Computed properties of Sn2Ge3SiN8 (C2/m)

The starting structure is that of Ge3N4 (Fd-3m), with 1/6 of the Ge replaced by Si and 1/3 of the Ge replaced by Sn in one ordered arrangement.

Method
The geometry is from PBEsol (Quantum ESPRESSO, 60 Ry cutoff) under symmetry constraints. Single-point runs followed with the hybrid HSE06@PBE (GPAW). Values from the machine-learned potential MACE-MPA-0 follow a separate relaxation.

Computing times, on virtual CPUs of a shared server
Method | k-points | One run
PBEsol (Quantum ESPRESSO) | 6×6×6 | 2.3 min on 12 CPUs
r2SCAN (VASP) | 6×6×6 | not given
HSE06@PBE (GPAW) | 3×3×3 | not given
MACE-MPA-0 | n/a | under 1 s on 1 CPU
One run is the wall time to compute the 14-atom cell from scratch, at fixed geometry with those k-points, plus any analysis of its bands, orbitals and charges, which differs between methods.

Properties
Property | Method and value
Band gap (eV) | PBEsol gives 0.94, HSE06@PBE gives 2.12
Formation energy (eV/atom) | PBEsol gives −0.134, MACE-MPA-0 gives −0.044
Volume per atom (Å³) | PBEsol gives 10.75, MACE-MPA-0 gives 10.98
Bulk modulus (GPa) | MACE-MPA-0 gives 191
Harmonic-mean electron mass (m_e) | PBEsol gives 0.197

In PBEsol the gap is direct; the valence edge is mainly N p; the conduction edge is mainly Ge s and N s.

Stability
At 0 K, MACE-MPA-0 finds no imaginary vibration at the zone centre.

Structure
The crystal is monoclinic (C2/m). Its primitive cell in POSCAR format:
Sn2Ge3SiN8
1.0
-5.1479 -2.9994 -0.0002
-5.1479 2.9994 -0.0002
3.4252 0 -4.8727
N Si Ge Sn
8 1 3 2
Direct
0.7642 0.7642 0.767
0.224 0.7702 0.7387
0.2293 0.2293 0.7286
0.7702 0.224 0.7387
0.7707 0.7707 0.2714
0.2298 0.776 0.2613
0.2358 0.2358 0.233
0.776 0.2298 0.2613
0 0 0.5
0 0 0
0.368 0.368 0.6159
0.632 0.632 0.3841
0.5 0 0
0 0.5 0